Relaxed structures: Mg5ZnO6

In Mg5ZnO6, every Zn atom was replaced by Cd or Hg. Each began in the structure of Mg5ZnO6, and the atoms and the lattice relaxed within its symmetry.

Mg5CdO6 (P-3m1), relaxed in r2SCAN:
{"group": "P-3m1", "cell": {"a": 3.024, "c": 15.019}, "sites": [["Cd", "1b", 0, 0, 0.5], ["Mg", "1a", 0, 0, 0], ["Mg", "2d", "1/3", "2/3", 0.1607], ["Mg", "2d", "1/3", "2/3", 0.6784], ["O", "2c", 0, 0, 0.241], ["O", "2d", "1/3", "2/3", 0.3988], ["O", "2d", "1/3", "2/3", 0.9197]]}

Mg5CdO6 (P-3m1), relaxed in PBEsol:
{"group": "P-3m1", "cell": {"a": 3.029, "c": 15.029}, "sites": [["Cd", "1b", 0, 0, 0.5], ["Mg", "1a", 0, 0, 0], ["Mg", "2d", "1/3", "2/3", 0.161], ["Mg", "2d", "1/3", "2/3", 0.6779], ["O", "2c", 0, 0, 0.2414], ["O", "2d", "1/3", "2/3", 0.3992], ["O", "2d", "1/3", "2/3", 0.9195]]}

Mg5HgO6 (P-3m1), unstable to distortion according to a learned potential, relaxed in PBEsol:
{"group": "P-3m1", "cell": {"a": 3.033, "c": 15.262}, "sites": [["Hg", "1b", 0, 0, 0.5], ["Mg", "1a", 0, 0, 0], ["Mg", "2d", "1/3", "2/3", 0.1584], ["Mg", "2d", "1/3", "2/3", 0.6827], ["O", "2c", 0, 0, 0.2375], ["O", "2d", "1/3", "2/3", 0.3911], ["O", "2d", "1/3", "2/3", 0.9208]]}

Mg5CdO6 (P-3m1), held on the lattice of Mg5ZnO6, relaxed in r2SCAN:
{"group": "P-3m1", "cell": {"a": 2.982, "c": 14.592}, "sites": [["Cd", "1b", 0, 0, 0.5], ["Mg", "1a", 0, 0, 0], ["Mg", "2d", "1/3", "2/3", 0.1604], ["Mg", "2d", "1/3", "2/3", 0.6791], ["O", "2c", 0, 0, 0.2405], ["O", "2d", "1/3", "2/3", 0.398], ["O", "2d", "1/3", "2/3", 0.9198]]}

Mg5CdO6 (P-3m1), held on the lattice of Mg5ZnO6, relaxed in PBEsol:
{"group": "P-3m1", "cell": {"a": 2.988, "c": 14.61}, "sites": [["Cd", "1b", 0, 0, 0.5], ["Mg", "1a", 0, 0, 0], ["Mg", "2d", "1/3", "2/3", 0.1606], ["Mg", "2d", "1/3", "2/3", 0.6785], ["O", "2c", 0, 0, 0.2409], ["O", "2d", "1/3", "2/3", 0.3984], ["O", "2d", "1/3", "2/3", 0.9197]]}
